Computed properties of LaPt3Co2 (P6/mmm)

This crystal was modelled from LaIr3Co2 (P6/mmm) by replacing Ir by Pt.

Structure relaxed by r2SCAN in our DFT code. Relaxed separately: the hybrid HSE06 (our DFT code) and PBEsol (our DFT code).

Computing times, on virtual CPUs of a shared AMD EPYC server
Method | k-points | One run
r2SCAN (our DFT code) | 8×8×9 | 68 s on 1 CPU
r2SCAN (VASP) | 8×8×9 | not given
PBEsol (our DFT code) | 8×8×9 | 42 s on 1 CPU
r2SCAN (our DFT code, second run) | 8×8×9 | 53 s on 1 CPU
TM (VASP) | 8×8×9 | not given
HSE12 (our DFT code) | 7×7×7 | 46 s on 8 CPUs
HSE06 (our DFT code) | 7×7×7 | 48 s on 8 CPUs
PBEsol+DMFT (w2dynamics) | 12×12×12 | not given
One run is the wall time to compute the 6-atom cell from scratch, at fixed geometry with those k-points, plus any analysis of its bands, orbitals and charges, which differs between methods. DMFT's k-points and times are for primitive cells, which can have fewer atoms, and one run covers its bands and all the iterations of its loop.

A machine-learned potential finds that this structure, once disturbed, distorts and gains at least 28 meV per atom. r2SCAN tends to overstate a metal's moments. HSE06 tends to make a metal's bands too wide and its moments too large, so a GGA is often nearer to measurement. The density of states is a broadened average over interpolated bands, and can be 20% or more from the value at the Fermi level itself. Bulk LaPt3Co2 was computed with parallel spins. At its relaxed geometry under PBEsol, the lower of two antiparallel starts ends about 35 meV per magnetic atom lower, so the moment, gap and stability given are not the ground state's. That test may not hold for r2SCAN, which finds much larger moments.

Formation energy (eV/atom): r2SCAN gives −0.523, HSE06 gives −0.704, PBEsol gives −0.459
Spin moment per atom (μB): r2SCAN gives 0.65, HSE06 gives 0.68, PBEsol gives 0.42
Volume per atom (Å³): r2SCAN gives 17.24, HSE06 gives 17.68, PBEsol gives 16.50
Density of states at E_F (states/eV per atom): r2SCAN gives 1.33, HSE06 gives 0.40, PBEsol gives 1.71
Highest phonon at Γ (cm⁻¹): PBEsol gives 266

It has no band gap in r2SCAN, and the states at the Fermi level are mainly Co d. It has none in HSE12 or HSE06 either. Local-orbital PBEsol in the program CP2K has no result, as it didn't converge within the allowed steps. Dynamical mean-field theory (PBEsol+DMFT in w2dynamics; U = 7.3 eV and J = 0.88 eV on Co d; no 4f states) describes the paramagnet at 600 K. Such results depend on U and J. The paramagnet is a metal whose quasiparticles are damped, so its mass enhancement is rough. It has a mass enhancement of 3.8 and unscreened d moments of up to 1.4 μB.

At 0 K, PBEsol finds no imaginary vibration at the zone centre, though the machine-learned potential PET-OMat-S finds it unstable, with imaginary vibration in a supercell of 48 atoms (down to 88i cm⁻¹).

Hexagonal, P6/mmm (No. 191), with a = 5.379 Å, c = 4.129 Å
Co 2c (1/3, 2/3, 0)
La 1a (0, 0, 0)
Pt 3g (0, 1/2, 1/2)